Relaxed structures from a DFT study of Y on Ta's site in LiTaO3 (R3c)

They can include metastable forms and reference structures, such as a clean host or a free molecule. Learned potentials proposed many of the starting structures, and made any amorphous part.

A periodic cell (Li38O114Ta37Y), relaxed in r2SCAN:
190
Lattice="7.706 10.3812 4.6005 12.8434 -1.483 -4.6005 -5.1374 11.8642 -4.6005" pbc="T T T"
O 8.641 8.894 -7.555
O 6.066 10.483 -7.645
O 8.63 11.843 -7.627
Li 5.093 8.828 -7.152
Li 7.682 13.45 -6.86
Li 10.436 8.886 -6.729
O 7.625 8.337 -6.602
Ta 10.305 5.914 -6.178
Ta 2.592 10.376 -6.202
Y 7.732 10.569 -6.179
Ta 10.274 14.814 -6.164
O 6.789 5.726 -5.258
O 4.651 7.558 -5.261
O 4.326 10.151 -5.267
O 12.206 3.002 -5.201
O 9.272 4.607 -5.223
O 11.962 5.685 -5.237
O 9.738 7.426 -5.178
O 11.92 9.028 -5.2
O 1.618 9.061 -5.196
O -0.921 10.166 -5.217
O 1.966 11.898 -5.206
O 12.209 11.907 -5.214
O 4.135 13.532 -5.209
O 9.265 13.511 -5.204
O 11.921 14.625 -5.198
O 6.783 14.744 -5.188
O 9.631 16.357 -5.214
O 11.818 17.966 -5.221
O 9.574 10.199 -5.144
O 6.874 12.152 -5.123
Li 10.273 2.962 -4.552
Li 7.876 7.24 -4.572
Li 2.518 7.366 -4.597
Li 0.012 11.849 -4.563
Li 12.83 16.327 -4.641
Li 12.822 7.394 -4.518
Li 5.081 11.893 -4.536
Li 10.307 11.893 -4.517
Li 7.708 16.339 -4.537
Ta 10.276 0.012 -3.878
Ta 7.702 4.428 -3.884
Ta 0.008 8.89 -3.885
Ta 10.284 8.968 -3.871
Ta 7.663 13.347 -3.856
Ta 12.843 13.326 -3.872
Ta -2.545 13.367 -3.884
Ta 2.565 13.351 -3.88
Ta 10.228 17.782 -3.877
Ta 12.827 4.446 -3.845
Ta 4.941 8.912 -3.79
Ta 15.354 17.711 -3.849
O 13.573 17.415 -3.122
O 8.329 6.003 -2.961
O 6.139 7.648 -3.005
O 8.599 8.711 -2.974
O 5.818 10.424 -3.002
O 8.625 -0.19 -2.911
O 5.799 1.541 -2.903
O 10.911 1.552 -2.912
O 8.701 3.14 -2.912
O 13.851 3.129 -2.903
O 3.579 3.153 -2.916
O 6.052 4.257 -2.926
O 11.176 4.26 -2.92
O 3.217 6.036 -2.941
O 13.496 5.968 -2.91
O 1 7.568 -2.898
O 11.324 7.572 -2.912
O -1.626 8.674 -2.911
O 13.792 8.701 -2.888
O 3.385 8.771 -2.862
O 0.642 10.441 -2.932
O 16.063 10.427 -2.916
O -1.555 12.039 -2.907
O 3.593 12.02 -2.935
O 8.707 12.045 -2.897
O 13.85 11.998 -2.928
O 0.934 13.148 -2.914
O 11.191 13.123 -2.917
O 16.324 13.144 -2.917
O 13.484 14.813 -2.864
O -1.89 14.908 -2.927
O 3.228 14.874 -2.908
O 8.338 14.946 -2.918
O 16.436 16.424 -2.945
O 1.008 16.485 -2.931
O 6.1 16.5 -2.893
O 11.182 16.471 -2.854
O 3.466 17.597 -2.93
O 8.583 17.631 -2.922
O 10.903 19.334 -2.94
O 10.971 10.413 -2.812
O 6.061 13.209 -2.804
Li 7.718 1.493 -2.258
Li -0.019 5.919 -2.26
Li 5.142 5.947 -2.269
Li 10.263 5.963 -2.282
Li 0.007 14.839 -2.261
Li 10.237 14.819 -2.26
Li 7.675 19.291 -2.264
Li 15.407 5.945 -2.235
Li 7.7 10.394 -2.23
Li 12.87 10.374 -2.218
Li 2.514 10.454 -2.188
Li 15.421 14.804 -2.239
Li 5.137 14.858 -2.224
Ta 0.022 2.977 -1.573
Ta 5.142 2.982 -1.573
Ta 7.701 7.437 -1.602
Ta 12.813 7.426 -1.576
Ta 17.974 7.421 -1.557
Ta 0.009 11.856 -1.567
Ta 5.137 11.881 -1.571
Ta 10.281 11.866 -1.553
Ta 15.41 11.855 -1.574
Ta 2.583 16.291 -1.595
Ta 7.697 16.303 -1.585
Ta 12.844 16.296 -1.618
Ta 10.287 2.984 -1.546
Ta 2.511 7.369 -1.518
Ta 5.117 20.748 -1.55
O 1.695 2.772 -0.678
O 6.673 6.124 -0.667
O 17.309 8.963 -0.653
O 1.919 0.041 -0.594
O 4.154 1.642 -0.634
O 6.79 2.769 -0.61
O 4.494 4.508 -0.614
O 9.595 4.525 -0.63
O 1.58 6.035 -0.588
O 11.823 6.1 -0.605
O 4.204 7.225 -0.625
O 9.334 7.234 -0.643
O 14.482 7.196 -0.624
O 1.901 8.919 -0.581
O 7.053 8.958 -0.635
O 12.211 8.952 -0.583
O 4.137 10.525 -0.635
O 9.27 10.542 -0.607
O 14.4 10.546 -0.608
O 19.535 10.562 -0.642
O 1.679 11.649 -0.637
O 6.783 11.64 -0.624
O 11.918 11.686 -0.564
O 17.055 11.674 -0.633
O 4.472 13.364 -0.585
O 9.635 13.414 -0.605
O 14.759 13.394 -0.62
O 1.557 14.996 -0.622
O 6.685 14.997 -0.616
O 11.825 15.025 -0.607
O 4.216 16.093 -0.624
O 9.334 16.119 -0.603
O 1.948 17.831 -0.61
O 7.07 17.866 -0.618
O 4.098 19.436 -0.61
O 1.629 20.551 -0.544
Li 7.69 4.48 0.017
Li 15.398 8.88 0.009
Li 20.506 8.954 -0.033
Li 7.699 13.349 0.034
Li 12.836 13.368 0.05
Li 5.132 17.799 0.035
Li 2.586 4.424 0.073
Li 5.135 8.905 0.063
Li 10.277 8.903 0.061
Li 2.56 13.341 0.055
Ta 5.129 5.949 0.729
Ta 10.26 5.937 0.719
Ta 2.577 10.375 0.735
Ta 7.705 10.382 0.733
Ta 5.137 14.82 0.739
Ta 10.271 14.848 0.728
Ta 12.836 10.395 0.752
O 3.497 5.742 1.696
O 5.797 7.465 1.696
O 10.891 7.477 1.678
O 3.591 9.051 1.674
O 8.702 9.061 1.694
O 13.859 9.071 1.721
O 6.068 10.17 1.699
O 11.197 10.178 1.709
O 8.353 11.915 1.674
O 6.152 13.504 1.672
O 8.622 14.647 1.682
O 5.803 16.341 1.683
Li 10.28 11.883 2.338
Li 7.717 7.41 2.356
Li 5.147 11.867 2.351

A periodic cell (Li38O114Ta37Y, charge +2), relaxed in r2SCAN:
190
Lattice="7.706 10.3812 4.6005 12.8434 -1.483 -4.6005 -5.1374 11.8642 -4.6005" pbc="T T T"
O 6.086 10.431 -7.629
O 8.623 11.735 -7.616
O 8.593 8.629 -7.326
Li 7.704 13.381 -6.858
Li 10.538 8.893 -6.842
Ta 10.339 5.723 -6.358
Ta 2.59 10.351 -6.221
Y 7.732 10.487 -6.152
Ta 10.27 14.804 -6.188
O 8.264 8.042 -6.026
O 9.467 7.538 -5.405
O 4.329 10.129 -5.269
O 12.185 3.017 -5.236
O 9.272 4.611 -5.239
O 6.787 5.688 -5.224
O 11.869 5.73 -5.223
O 4.622 7.537 -5.23
O 1.618 9.049 -5.199
O 11.867 8.996 -5.231
O -0.922 10.151 -5.22
O 1.947 11.875 -5.216
O 12.216 11.894 -5.201
O 4.133 13.502 -5.219
O 9.259 13.509 -5.22
O 11.913 14.595 -5.225
O 6.779 14.716 -5.178
O 9.64 16.351 -5.225
O 11.855 17.958 -5.207
O 9.593 10.248 -5.126
O 6.916 12.106 -5.134
Li 2.496 7.357 -4.587
Li 12.804 7.391 -4.551
Li -0.011 11.836 -4.562
Li 5.11 11.889 -4.557
Li 10.306 11.954 -4.553
Li 7.712 16.323 -4.557
Li 12.734 16.267 -4.592
Li 10.273 2.929 -4.531
Li 7.621 7.162 -4.302
Ta 15.36 17.551 -4.058
Ta 10.298 -0.019 -3.86
Ta 7.713 4.394 -3.872
Ta 12.805 4.434 -3.855
Ta 0.016 8.871 -3.893
Ta -2.56 13.343 -3.891
Ta 2.553 13.284 -3.917
Ta 7.677 13.328 -3.866
Ta 12.855 13.333 -3.877
Ta 10.226 17.783 -3.916
Ta 4.918 8.898 -3.795
Ta 10.327 9.068 -3.83
O 11.283 7.558 -2.972
O 6.16 7.652 -3.025
O 8.628 8.698 -2.986
O 5.823 10.411 -2.999
O 3.592 11.986 -2.95
O 16.434 16.344 -3.013
O 1.014 16.447 -2.969
O 10.888 19.34 -2.964
O 8.64 -0.211 -2.906
O 5.801 1.521 -2.906
O 10.931 1.52 -2.903
O 3.588 3.147 -2.928
O 8.716 3.102 -2.921
O 13.828 3.124 -2.916
O 6.065 4.232 -2.92
O 11.163 4.233 -2.927
O 3.228 6.033 -2.934
O 8.33 5.979 -2.944
O 13.474 5.963 -2.935
O 1.004 7.551 -2.908
O -1.637 8.641 -2.93
O 13.778 8.694 -2.905
O 3.373 8.768 -2.854
O 0.625 10.414 -2.924
O 16.059 10.417 -2.922
O -1.542 12.03 -2.923
O 8.737 12.041 -2.898
O 13.863 12.024 -2.923
O 0.937 13.122 -2.908
O 11.214 13.144 -2.903
O 16.344 13.13 -2.918
O 3.246 14.83 -2.935
O -1.917 14.885 -2.937
O 8.361 14.923 -2.923
O 13.493 14.893 -2.933
O 6.123 16.485 -2.905
O 11.295 16.517 -2.915
O 3.475 17.577 -2.926
O 8.612 17.601 -2.927
O 13.814 17.61 -2.925
O 11.024 10.437 -2.793
O 6.065 13.173 -2.825
Li 12.754 19.224 -2.612
Li 7.725 1.474 -2.278
Li 0.055 5.879 -2.276
Li 5.159 5.937 -2.27
Li 10.258 5.938 -2.3
Li 15.395 5.933 -2.273
Li -0.014 14.817 -2.278
Li 5.172 14.83 -2.297
Li 10.274 14.861 -2.279
Li 7.684 19.261 -2.276
Li 2.497 10.438 -2.187
Li 7.73 10.385 -2.238
Li 12.914 10.388 -2.2
Li 15.393 14.776 -2.238
Ta 2.601 16.189 -1.675
Ta 0.013 2.973 -1.58
Ta 5.141 2.958 -1.575
Ta 7.719 7.44 -1.578
Ta 12.797 7.418 -1.609
Ta 17.994 7.404 -1.569
Ta 0.008 11.85 -1.568
Ta 5.155 11.815 -1.611
Ta 15.434 11.842 -1.57
Ta 7.718 16.277 -1.591
Ta 12.871 16.307 -1.602
Ta 5.146 20.761 -1.584
Ta 10.294 2.96 -1.545
Ta 2.511 7.369 -1.514
Ta 10.281 11.908 -1.532
O 1.67 2.757 -0.66
O 6.676 6.124 -0.673
O 14.472 7.18 -0.653
O 1.847 17.752 -0.669
O 1.906 0.01 -0.593
O 4.134 1.624 -0.646
O 6.787 2.739 -0.611
O 4.495 4.494 -0.627
O 9.597 4.501 -0.629
O 1.537 6.04 -0.613
O 11.816 6.089 -0.63
O 4.199 7.21 -0.625
O 9.342 7.23 -0.631
O 1.897 8.91 -0.577
O 12.207 8.94 -0.602
O 17.34 8.941 -0.649
O 7.059 8.959 -0.641
O 4.136 10.511 -0.637
O 14.403 10.533 -0.619
O 9.281 10.552 -0.618
O 19.537 10.559 -0.638
O 1.664 11.625 -0.633
O 6.783 11.633 -0.633
O 17.063 11.645 -0.619
O 11.924 11.687 -0.559
O 4.453 13.332 -0.615
O 9.633 13.427 -0.596
O 14.775 13.384 -0.626
O 1.565 14.965 -0.639
O 6.688 14.972 -0.634
O 11.844 15.037 -0.619
O 4.214 16.072 -0.645
O 9.358 16.111 -0.615
O 7.087 17.844 -0.631
O 4.113 19.416 -0.632
O 1.681 20.529 -0.582
Li 5.169 17.765 -0.121
Li 2.574 4.421 0.049
Li 7.685 4.459 -0.043
Li 10.282 8.903 0.048
Li 15.407 8.867 -0.011
Li 7.713 13.343 0.033
Li 5.141 8.885 0.061
Li 2.526 13.3 0.053
Li 12.848 13.361 0.051
Ta 5.128 5.925 0.718
Ta 10.273 5.916 0.711
Ta 2.577 10.357 0.737
Ta 7.716 10.387 0.726
Ta 12.849 10.386 0.735
Ta 5.104 14.704 0.651
Ta 10.289 14.856 0.736
O 5.848 16.276 1.646
O 3.491 5.725 1.679
O 5.797 7.448 1.676
O 10.899 7.453 1.679
O 3.596 9.043 1.683
O 8.718 9.056 1.671
O 13.859 9.057 1.714
O 6.08 10.159 1.693
O 11.201 10.165 1.7
O 8.358 11.915 1.673
O 6.151 13.477 1.65
O 8.639 14.634 1.681
Li 7.726 7.415 2.198
Li 10.287 11.888 2.321
Li 5.15 11.837 2.364
Li 7.657 10.446 4.498

A periodic cell (Li38O114Ta37Y, charge -1, atomic moments summing to 0.9 μB), relaxed in r2SCAN:
190
Lattice="7.706 10.3812 4.6005 12.8434 -1.483 -4.6005 -5.1374 11.8642 -4.6005" pbc="T T T"
Li 7.693 10.37 -9.148
O 8.467 8.883 -7.634
O 6.019 10.458 -7.638
O 8.612 11.777 -7.616
Li 5.098 8.868 -6.946
Li 10.286 8.906 -6.84
Li 7.675 13.352 -6.835
Ta 10.271 5.936 -6.171
Ta 2.585 10.382 -6.166
Y 7.691 10.378 -6.169
Ta 10.271 14.816 -6.172
O 12.201 3.009 -5.213
O 9.277 4.605 -5.212
O 6.799 5.705 -5.232
O 11.924 5.715 -5.218
O 4.562 7.495 -5.236
O 9.634 7.454 -5.204
O 6.555 8.708 -5.188
O 11.908 9.013 -5.192
O 1.583 9.059 -5.204
O -0.921 10.174 -5.221
O 4.224 10.182 -5.191
O 9.575 10.191 -5.158
O 1.927 11.914 -5.212
O 12.208 11.902 -5.213
O 6.931 12.104 -5.151
O 4.133 13.523 -5.208
O 9.28 13.517 -5.192
O 11.927 14.623 -5.215
O 6.788 14.715 -5.194
O 9.643 16.361 -5.214
O 11.842 17.969 -5.216
Li 10.277 2.959 -4.552
Li -0.002 11.863 -4.559
Li 12.847 16.324 -4.587
Li 7.753 7.307 -4.516
Li 2.525 7.406 -4.524
Li 12.843 7.391 -4.537
Li 5.117 11.896 -4.545
Li 10.294 11.865 -4.534
Li 7.722 16.334 -4.54
Ta 10.26 -0.009 -3.874
Ta 7.706 4.427 -3.869
Ta 12.834 4.445 -3.863
Ta -0.01 8.883 -3.884
Ta 10.261 8.948 -3.888
Ta 2.563 13.345 -3.87
Ta 7.67 13.32 -3.882
Ta 12.84 13.323 -3.898
Ta -2.581 13.351 -3.873
Ta 10.257 17.808 -3.888
Ta 15.446 17.791 -3.895
Ta 5.09 8.905 -3.786
O 13.774 17.578 -2.951
O 8.602 -0.192 -2.919
O 5.793 1.538 -2.914
O 10.907 1.534 -2.911
O 3.578 3.145 -2.926
O 8.705 3.127 -2.908
O 13.841 3.125 -2.905
O 6.056 4.25 -2.92
O 11.183 4.249 -2.923
O 3.208 6.006 -2.933
O 8.323 5.995 -2.931
O 13.497 5.972 -2.919
O 0.981 7.562 -2.907
O 11.304 7.567 -2.911
O -1.65 8.689 -2.916
O 3.418 8.703 -2.913
O 8.59 8.694 -2.944
O 13.782 8.697 -2.906
O 0.64 10.428 -2.927
O 5.829 10.433 -2.933
O 16.054 10.436 -2.928
O -1.562 12.03 -2.91
O 3.583 12.019 -2.917
O 8.714 12.037 -2.897
O 13.842 12.019 -2.92
O 0.925 13.137 -2.913
O 11.204 13.146 -2.912
O 16.328 13.146 -2.918
O -1.908 14.89 -2.923
O 3.219 14.874 -2.92
O 8.344 14.923 -2.915
O 13.506 14.868 -2.928
O 16.423 16.44 -2.928
O 0.996 16.46 -2.92
O 6.122 16.492 -2.899
O 11.282 16.495 -2.911
O 3.482 17.583 -2.931
O 8.619 17.611 -2.92
O 10.908 19.34 -2.922
O 6.052 7.578 -2.798
O 10.949 10.416 -2.84
O 6.052 13.189 -2.837
Li 10.265 5.947 -2.272
Li 15.412 5.933 -2.257
Li 0 14.819 -2.266
Li 10.257 14.837 -2.272
Li 15.429 14.819 -2.261
Li 7.697 19.282 -2.261
Li 7.71 1.486 -2.248
Li -0.012 5.926 -2.249
Li 5.103 5.914 -2.236
Li 2.549 10.396 -2.248
Li 7.728 10.39 -2.223
Li 12.858 10.377 -2.235
Li 5.128 14.851 -2.239
Ta 0.008 2.962 -1.566
Ta 5.138 2.962 -1.571
Ta 10.294 2.969 -1.556
Ta 2.544 7.399 -1.556
Ta 7.693 7.416 -1.565
Ta 12.814 7.42 -1.591
Ta 17.975 7.429 -1.574
Ta -0.006 11.831 -1.573
Ta 5.139 11.891 -1.562
Ta 10.287 11.863 -1.566
Ta 15.415 11.86 -1.576
Ta 2.568 16.311 -1.581
Ta 7.715 16.292 -1.593
Ta 12.891 16.275 -1.631
Ta 5.136 20.756 -1.578
O 1.679 2.777 -0.657
O 17.297 8.972 -0.669
O 4.143 19.391 -0.675
O 1.935 0.045 -0.627
O 4.145 1.642 -0.633
O 6.786 2.764 -0.612
O 4.494 4.506 -0.625
O 9.616 4.513 -0.63
O 1.56 6.07 -0.61
O 6.713 6.09 -0.593
O 11.839 6.089 -0.613
O 4.196 7.203 -0.61
O 9.349 7.222 -0.623
O 14.487 7.202 -0.624
O 1.912 8.941 -0.611
O 7.069 8.957 -0.608
O 12.21 8.951 -0.605
O 4.143 10.534 -0.627
O 14.407 10.542 -0.616
O 9.272 10.552 -0.605
O 19.542 10.551 -0.627
O 1.663 11.658 -0.631
O 6.785 11.661 -0.609
O 11.926 11.681 -0.589
O 17.057 11.676 -0.636
O 4.478 13.385 -0.59
O 9.642 13.416 -0.617
O 14.761 13.395 -0.619
O 1.568 14.98 -0.621
O 6.701 14.999 -0.604
O 11.849 15.03 -0.621
O 4.219 16.097 -0.622
O 9.361 16.13 -0.615
O 1.914 17.83 -0.65
O 7.07 17.854 -0.625
O 1.647 20.545 -0.643
Li 2.578 4.443 0.049
Li 7.708 4.446 0.043
Li 5.136 8.893 0.045
Li 10.279 8.904 0.04
Li 15.398 8.894 0.037
Li 2.562 13.343 0.045
Li 7.708 13.353 0.04
Li 12.842 13.362 0.049
Li 5.15 17.78 0.03
Ta 5.134 5.93 0.735
Ta 10.271 5.935 0.718
Ta 2.571 10.38 0.72
Ta 7.705 10.386 0.736
Ta 12.847 10.383 0.738
Ta 5.14 14.836 0.738
Ta 10.264 14.837 0.722
O 3.487 5.728 1.688
O 5.776 7.469 1.672
O 10.921 7.476 1.66
O 3.575 9.051 1.666
O 8.705 9.061 1.685
O 13.842 9.064 1.703
O 6.056 10.188 1.682
O 11.195 10.18 1.682
O 8.359 11.922 1.679
O 6.145 13.511 1.681
O 8.623 14.639 1.677
O 5.789 16.36 1.687
Li 7.698 7.408 2.329
Li 5.132 11.874 2.34
Li 10.284 11.872 2.34

A periodic cell (Li38O114Ta37Y, charge +1, atomic moments summing to 0.9 μB), relaxed in r2SCAN:
190
Lattice="7.706 10.3812 4.6005 12.8434 -1.483 -4.6005 -5.1374 11.8642 -4.6005" pbc="T T T"
O 6.082 10.462 -7.616
O 8.625 11.817 -7.638
O 8.371 8.732 -7.342
Li 5.079 8.851 -7.133
Li 7.691 13.446 -6.882
Li 10.447 8.89 -6.727
Ta 10.292 5.9 -6.187
O 7.691 8.324 -6.215
Ta 2.596 10.351 -6.211
Ta 10.268 14.802 -6.176
Y 7.731 10.627 -6.125
O 4.653 7.549 -5.253
O 4.325 10.138 -5.266
O 12.206 3 -5.205
O 9.275 4.596 -5.226
O 6.8 5.696 -5.237
O 11.946 5.688 -5.24
O 9.718 7.424 -5.184
O 11.921 9.015 -5.206
O 1.618 9.058 -5.191
O -0.921 10.158 -5.224
O 9.592 10.193 -5.161
O 1.954 11.882 -5.214
O 12.217 11.902 -5.208
O 4.134 13.511 -5.218
O 9.259 13.494 -5.221
O 11.919 14.595 -5.216
O 6.792 14.75 -5.183
O 9.643 16.348 -5.215
O 11.847 17.956 -5.217
O 6.843 12.188 -5.11
Li 2.481 7.36 -4.559
Li -0.012 11.828 -4.557
Li 12.72 16.279 -4.573
Li 10.284 2.942 -4.535
Li 7.866 7.2 -4.46
Li 12.823 7.394 -4.53
Li 5.075 11.881 -4.526
Li 10.321 11.915 -4.525
Li 7.722 16.334 -4.542
Ta 15.339 17.529 -4.073
Ta 10.288 -0.012 -3.867
Ta 7.712 4.404 -3.871
Ta 12.823 4.446 -3.851
Ta 0.005 8.892 -3.878
Ta 10.297 8.973 -3.871
Ta 2.554 13.297 -3.918
Ta 12.859 13.332 -3.875
Ta -2.547 13.354 -3.89
Ta 10.235 17.786 -3.896
Ta 4.953 8.906 -3.788
Ta 7.673 13.357 -3.845
O 6.164 7.639 -3.016
O 8.618 8.694 -2.967
O 5.828 10.422 -3.005
O 1.014 16.44 -2.967
O 16.413 16.417 -2.953
O 13.721 17.545 -3.02
O 8.635 -0.202 -2.907
O 5.801 1.528 -2.909
O 10.926 1.538 -2.914
O 3.588 3.144 -2.928
O 8.714 3.112 -2.913
O 13.856 3.127 -2.915
O 6.061 4.239 -2.92
O 11.177 4.246 -2.921
O 3.218 6.028 -2.941
O 8.342 5.973 -2.938
O 13.496 5.963 -2.914
O 1.011 7.57 -2.906
O 11.325 7.567 -2.917
O -1.642 8.681 -2.92
O 13.795 8.695 -2.89
O 0.643 10.437 -2.934
O 16.064 10.422 -2.92
O -1.556 12.021 -2.911
O 3.599 12.003 -2.942
O 8.719 12.042 -2.909
O 13.859 12.01 -2.922
O 0.94 13.139 -2.914
O 11.211 13.131 -2.913
O 16.333 13.136 -2.91
O 3.262 14.833 -2.934
O -1.898 14.889 -2.933
O 8.365 14.949 -2.923
O 13.501 14.87 -2.918
O 6.123 16.489 -2.897
O 11.273 16.493 -2.909
O 3.476 17.577 -2.927
O 8.612 17.623 -2.914
O 10.903 19.335 -2.95
O 3.406 8.765 -2.848
O 10.98 10.414 -2.82
O 6.077 13.208 -2.787
Li 7.733 1.476 -2.293
Li -0.025 5.921 -2.271
Li 5.152 5.934 -2.262
Li 15.405 5.941 -2.254
Li 10.268 5.952 -2.29
Li -0.006 14.823 -2.269
Li 10.271 14.842 -2.273
Li 7.667 19.275 -2.264
Li 2.525 10.441 -2.183
Li 7.708 10.393 -2.222
Li 12.884 10.375 -2.227
Li 5.188 14.848 -2.228
Li 15.419 14.786 -2.21
Ta 2.606 16.182 -1.68
Ta 0.015 2.974 -1.576
Ta 5.141 2.961 -1.58
Ta 7.711 7.434 -1.596
Ta 12.815 7.419 -1.584
Ta 17.992 7.406 -1.569
Ta 15.423 11.842 -1.569
Ta 0.012 11.856 -1.564
Ta 5.137 11.875 -1.571
Ta 10.29 11.869 -1.557
Ta 7.711 16.299 -1.585
Ta 12.873 16.305 -1.595
Ta 5.136 20.762 -1.575
Ta 10.301 2.964 -1.544
Ta 2.52 7.36 -1.518
O 1.692 2.752 -0.681
O 6.681 6.113 -0.669
O 1.834 17.746 -0.689
O 1.9 0.004 -0.575
O 4.143 1.622 -0.647
O 6.788 2.751 -0.611
O 4.494 4.494 -0.626
O 9.603 4.506 -0.626
O 1.572 6.037 -0.593
O 11.831 6.092 -0.607
O 4.212 7.204 -0.628
O 9.339 7.221 -0.629
O 14.497 7.19 -0.637
O 1.913 8.913 -0.582
O 7.06 8.948 -0.631
O 12.212 8.939 -0.581
O 17.334 8.943 -0.647
O 4.146 10.521 -0.631
O 9.273 10.543 -0.618
O 14.405 10.53 -0.61
O 19.535 10.553 -0.646
O 1.68 11.639 -0.634
O 6.787 11.634 -0.626
O 17.059 11.65 -0.623
O 11.923 11.675 -0.568
O 4.473 13.364 -0.588
O 9.646 13.414 -0.608
O 14.768 13.382 -0.618
O 1.571 14.961 -0.638
O 6.689 15 -0.62
O 11.846 15.034 -0.615
O 4.205 16.095 -0.63
O 9.355 16.112 -0.614
O 7.088 17.859 -0.621
O 4.112 19.416 -0.605
O 1.669 20.536 -0.574
Li 7.68 4.472 -0.081
Li 15.415 8.871 -0.026
Li 7.703 13.347 0.032
Li 5.187 17.77 0.023
Li 2.578 4.412 0.052
Li 5.135 8.891 0.064
Li 10.274 8.895 0.053
Li 2.564 13.31 0.075
Li 12.838 13.361 0.053
Ta 5.13 5.923 0.722
Ta 10.272 5.919 0.711
Ta 2.58 10.365 0.733
Ta 7.712 10.39 0.725
Ta 12.848 10.381 0.741
Ta 5.132 14.815 0.732
Ta 10.274 14.843 0.726
O 3.504 5.724 1.693
O 5.799 7.451 1.676
O 10.892 7.459 1.684
O 3.6 9.045 1.679
O 8.717 9.055 1.677
O 13.856 9.063 1.723
O 6.08 10.163 1.696
O 11.198 10.171 1.711
O 8.359 11.916 1.669
O 6.156 13.508 1.669
O 8.632 14.64 1.68
O 5.796 16.352 1.665
Li 7.725 7.411 2.139
Li 10.28 11.899 2.325
Li 5.153 11.854 2.365
Li 7.659 10.435 4.542

A periodic cell (Li16O48Ta15Y, charge +2), relaxed in r2SCAN:
80
Lattice="5.1374 -8.8982 0 -5.1374 -8.8982 0 -5.1374 -2.9661 -9.201" pbc="T T T"
Li -5.123 -20.67 -9.18
Li -2.628 -16.329 -9.121
Li -5.199 -11.837 -9.145
Ta -5.212 -6.143 -8.587
Ta -5.079 -14.817 -8.465
Ta -2.587 -10.451 -8.46
Ta -7.699 -10.297 -8.454
Li -7.513 -13.329 -8.016
O -6.779 -15.079 -7.556
O -1.619 -11.786 -7.593
O -4.178 -19.41 -7.535
O -4.113 -16.158 -7.522
O -1.649 -15.028 -7.491
O -6.68 -11.656 -7.509
O -1.834 -8.901 -7.467
O -7.034 -8.802 -7.484
O -4.124 -7.283 -7.524
O -4.524 -13.3 -7.44
O -4.191 -10.568 -7.447
O -4.333 -4.556 -7.387
Li -5.018 -17.792 -6.88
Li -2.573 -13.363 -6.816
Li -5.151 -8.892 -6.823
Ta -2.454 -7.523 -6.316
O -3.383 -4.534 -6.283
Ta -2.587 -16.265 -6.139
Ta -5.19 -11.837 -6.147
Y -0.084 -11.789 -6.078
O -3.399 -5.71 -5.367
O -3.618 -17.627 -5.228
O -3.308 -14.8 -5.179
O -5.784 -10.279 -5.186
O -3.581 -8.62 -5.207
O -1.156 -13.357 -5.143
O -6.272 -13.102 -5.126
O -3.572 -12.062 -5.144
O -0.866 -10.097 -5.105
O -6.104 -7.594 -5.144
O -0.974 -7.462 -5.138
Li -5.112 -14.789 -4.55
Li -2.682 -10.356 -4.551
Li -0.13 -14.803 -4.465
Li -2.449 -18.918 -4.386
Ta -2.569 -13.34 -3.869
Ta -0.047 -8.911 -3.881
Ta -5.097 -8.82 -3.877
Ta -2.427 -4.514 -3.674
O 0.921 -13.463 -3.03
O 1.062 -10.236 -2.98
O -1.601 -17.997 -2.866
O -4.292 -13.567 -2.885
O -1.933 -11.804 -2.873
O -4.098 -10.168 -2.933
O 0.696 -7.352 -2.879
O -4.459 -7.287 -2.929
O -1.591 -14.66 -2.831
O -1.608 -9.029 -2.759
O -1.6 -5.882 -2.84
O -1.887 -2.928 -2.84
Li -5.052 -11.832 -2.355
Li -2.513 -16.313 -2.296
Li 0.009 -11.857 -2.24
Li -2.58 -7.43 -2.107
Ta -0.022 -14.821 -1.564
Ta -2.569 -10.345 -1.605
Ta 0.133 -6.037 -1.581
Ta 2.598 -10.333 -1.532
O -0.991 -16.125 -0.593
O -0.591 -13.251 -0.642
O -3.607 -11.669 -0.59
O 1.569 -11.661 -0.6
O 1.882 -8.813 -0.626
O -0.974 -7.242 -0.592
O -3.468 -6.117 -0.641
O -0.704 -4.456 -0.611
O -0.993 -10.57 -0.493
O -3.213 -8.88 -0.527
O 1.696 -6.088 -0.543
O -0.924 -1.662 -0.521
Li -2.508 -13.275 -0.134
